Tetragonal YBa2Au3O6 from first principles

This crystal was built from YBa2Cu3O6 (P4/mmm) by replacing Cu by Au.

r2SCAN: meta-GGA DFT (VASP), gave the structure
PBEsol: plane-wave DFT (VASP), relaxed for itself
MACE-MPA-0: machine-learned potential, relaxed for itself

Computing times, on virtual CPUs of a shared AMD EPYC server
Method | k-points | One run
r2SCAN (VASP) | 8×8×3 | not given
r2SCAN (GPAW) | 8×8×3 | 6.8 min on 8 CPUs
PBEsol (VASP) | 8×8×3 | not given
mBEEF (VASP) | 8×8×3 | not given
SCAN (VASP) | 8×8×3 | not given
MACE-MPA-0 | n/a | under 1 s on 1 CPU
One run is the wall time to compute the 12-atom cell from scratch, at fixed geometry with those k-points, plus any analysis of its bands, orbitals and charges, which differs between methods.

A machine-learned potential finds that this structure, once disturbed, distorts and gains at least 63 meV per atom. The density of states is a broadened average over interpolated bands, and can be 20% or more from the value at the Fermi level itself.

The crystal is tetragonal (P4/mmm). Its primitive cell in POSCAR format:
YBa2Au3O6
1.0
4.1024 0 0
0 4.1024 0
0 0 12.5553
O Au Y Ba
6 3 1 2
Direct
0.5 0.5 0.3398
0.5 0.5 0.6602
0 0.5 0.1127
0 0.5 0.8873
0.5 0 0.1127
0.5 0 0.8873
0.5 0.5 0.5
0.5 0.5 0.126
0.5 0.5 0.874
0 0 0
0 0 0.3022
0 0 0.6978

At 0 K, MACE-MPA-0 finds it unstable, with imaginary vibration at the zone centre (down to 46i cm⁻¹).

Method | Formation energy (eV/atom) | Volume per atom (Å³) | Density of states within 0.4 eV of E_F (states/eV per atom)
r2SCAN | −1.736 | 17.61 | 0.08
PBEsol | −1.604 | 17.18 | 0.09
MACE-MPA-0 | −1.660 | 17.65 | n/a

It has no band gap in r2SCAN, and the states at the Fermi level are mainly Au d and O p.